Relaxed structures: TiWRuAl

In TiWRuAl, every Ru atom was replaced by Cu or Ir. Each began in the structure of TiWRuAl, and the atoms and the lattice relaxed within its symmetry.

TiWRuAl (F-43m), relaxed in PBEsol (our DFT code):
{"group": "F-43m", "cell": {"a": 6.143}, "sites": [["Al", "4a", 0, 0, 0], ["Ru", "4d", 0.25, 0.25, 0.75], ["Ti", "4b", 0, 0, 0.5], ["W", "4c", 0.25, 0.25, 0.25]]}

TiWRuAl (F-43m), relaxed in LDA (GPAW):
{"group": "F-43m", "cell": {"a": 6.095}, "sites": [["Al", "4a", 0, 0, 0], ["Ru", "4d", 0.25, 0.25, 0.75], ["Ti", "4b", 0, 0, 0.5], ["W", "4c", 0.25, 0.25, 0.25]]}

TiWRuAl (F-43m), relaxed in r2SCAN (our DFT code):
{"group": "F-43m", "cell": {"a": 6.173}, "sites": [["Al", "4a", 0, 0, 0], ["Ru", "4d", 0.25, 0.25, 0.75], ["Ti", "4b", 0, 0, 0.5], ["W", "4c", 0.25, 0.25, 0.25]]}

TiWRuAl (F-43m), relaxed in optB88-vdW (CP2K):
{"group": "F-43m", "cell": {"a": 6.208}, "sites": [["Al", "4a", 0, 0, 0], ["Ru", "4d", 0.25, 0.25, 0.75], ["Ti", "4b", 0, 0, 0.5], ["W", "4c", 0.25, 0.25, 0.25]]}

TiWCuAl (F-43m), relaxed in LDA (GPAW):
{"group": "F-43m", "cell": {"a": 6.079}, "sites": [["Al", "4a", 0, 0, 0], ["Cu", "4d", 0.25, 0.25, 0.75], ["Ti", "4b", 0, 0, 0.5], ["W", "4c", 0.25, 0.25, 0.25]]}

TiWCuAl (F-43m), relaxed in r2SCAN (our DFT code):
{"group": "F-43m", "cell": {"a": 6.165}, "sites": [["Al", "4a", 0, 0, 0], ["Cu", "4d", 0.25, 0.25, 0.75], ["Ti", "4b", 0, 0, 0.5], ["W", "4c", 0.25, 0.25, 0.25]]}

TiWCuAl (F-43m), relaxed in optB88-vdW (CP2K):
{"group": "F-43m", "cell": {"a": 6.212}, "sites": [["Al", "4a", 0, 0, 0], ["Cu", "4d", 0.25, 0.25, 0.75], ["Ti", "4b", 0, 0, 0.5], ["W", "4c", 0.25, 0.25, 0.25]]}

TiWIrAl (F-43m), relaxed in LDA (GPAW):
{"group": "F-43m", "cell": {"a": 6.105}, "sites": [["Al", "4a", 0, 0, 0], ["Ir", "4d", 0.25, 0.25, 0.75], ["Ti", "4b", 0, 0, 0.5], ["W", "4c", 0.25, 0.25, 0.25]]}

TiWIrAl (F-43m), relaxed in r2SCAN (our DFT code):
{"group": "F-43m", "cell": {"a": 6.178}, "sites": [["Al", "4a", 0, 0, 0], ["Ir", "4d", 0.25, 0.25, 0.75], ["Ti", "4b", 0, 0, 0.5], ["W", "4c", 0.25, 0.25, 0.25]]}

TiWIrAl (F-43m), relaxed in optB88-vdW (CP2K):
{"group": "F-43m", "cell": {"a": 6.211}, "sites": [["Al", "4a", 0, 0, 0], ["Ir", "4d", 0.25, 0.25, 0.75], ["Ti", "4b", 0, 0, 0.5], ["W", "4c", 0.25, 0.25, 0.25]]}
